Sm2CdSnO6 (P4/mmm)

Sm2CdSnO6 was built from La2CdSnO6 (P4/mmm; itself made from LaTiO3 by substitution) by replacing La by Sm.

Method
PBE: plane-wave DFT, gave the structure
MACE-MPA-0: machine-learned potential, relaxed for itself

Computing times, on virtual CPUs of a shared Intel Xeon (Granite Rapids) server
Method | k-points | One run
PBE | 8×8×4 | 78 s on 4 CPUs
HSE06 | 4×4×2 | 3.5 min on 4 CPUs
MACE-MPA-0 | n/a | under 1 s on 1 CPU
One run is the wall time to compute the 10-atom cell from scratch, at fixed geometry with those k-points, plus any analysis of its bands, orbitals and charges, which differs between methods.

A machine-learned potential finds that this structure, once disturbed, distorts and gains at least 500 meV per atom. The density of states is a broadened average over interpolated bands, and can be 20% or more from the value at the Fermi level itself. PBE: Without U the 4f levels lie too near the Fermi level. Bulk Sm2CdSnO6 was computed with parallel spins. At its relaxed geometry under PBE, the lower of two antiparallel starts ends within 15 meV per magnetic atom, so the true order is left open.

Structure
Tetragonal, P4/mmm (No. 123), with a = 4.101 Å, c = 8.431 Å
O 2h (1/2, 1/2, 0.262), 2f (0, 1/2, 0), 2e (0, 1/2, 1/2)
Cd 1c (1/2, 1/2, 0)
Sn 1d (1/2, 1/2, 1/2)
Sm 2g (0, 0, 0.235)

Stability
At 0 K, MACE-MPA-0 finds it unstable, with imaginary vibration at the zone centre (down to 256i cm⁻¹).

Properties
Formation energy (eV/atom): PBE gives −1.830, MACE-MPA-0 gives −2.036
Spin moment per atom (μB): PBE gives 1.07
Volume per atom (Å³): PBE gives 14.18, MACE-MPA-0 gives 14.26
Density of states at E_F (states/eV per atom): PBE gives 1.60

It has no band gap in PBE, and the states at the Fermi level are mainly Sm f.